Computed properties of La2Y4Li5Ag (I4/mmm)

La2Y4Li5Ag was modelled from LaY2Ag3 (P4/mmm) by replacing 83.3% of the Ag by Li in an ordered pattern.

Structure relaxed by r2SCAN in the program VASP. Relaxed separately: PBEsol (VASP) and the machine-learned potential PET-OMat-S.

Computing times, on virtual CPUs of a shared Intel Xeon server
Method | k-points | One run
r2SCAN (VASP) | 6×6×6 | 4.3 min on 8 CPUs
PBEsol (VASP) | 6×6×6 | 3.5 min on 4 CPUs
PET-OMat-S | n/a | under 1 s on 1 CPU
One run is the wall time to compute the 12-atom cell from scratch, at fixed geometry with those k-points, plus any analysis of its bands, orbitals and charges, which differs between methods.

The density of states is a broadened average over interpolated bands, and can be 20% or more from the value at the Fermi level itself.

Method | Formation energy (eV/atom) | Volume per atom (Å³) | Bulk modulus (GPa) | Density of states within 0.4 eV of E_F (states/eV per atom)
r2SCAN | 0.040 | 26.65 | n/a | 1.05
PBEsol | 0.067 | 25.28 | n/a | 1.19
PET-OMat-S | 0.049 | 26.53 | 32 | n/a

It has no band gap in r2SCAN, and the states at the Fermi level are mainly Y d and La d.

At 0 K, PET-OMat-S finds no imaginary vibration in a supercell of 48 atoms. In r2SCAN it is unstable against its elements.

data_La2Y4Li5Ag
_symmetry_space_group_name_H-M 'I4/mmm'
_symmetry_Int_Tables_number 139
_cell_length_a 5.234
_cell_length_b 5.234
_cell_length_c 23.341
_cell_angle_alpha 90
_cell_angle_beta 90
_cell_angle_gamma 90
loop_
_atom_site_label
_atom_site_fract_x
_atom_site_fract_y
_atom_site_fract_z
Y1 0 0.5 0.0762
Ag1 0 0 0.5
Li1 0 0 0
Li2 0 0 0.3398
Li3 0 0 0.1582
La1 0 0.5 0.25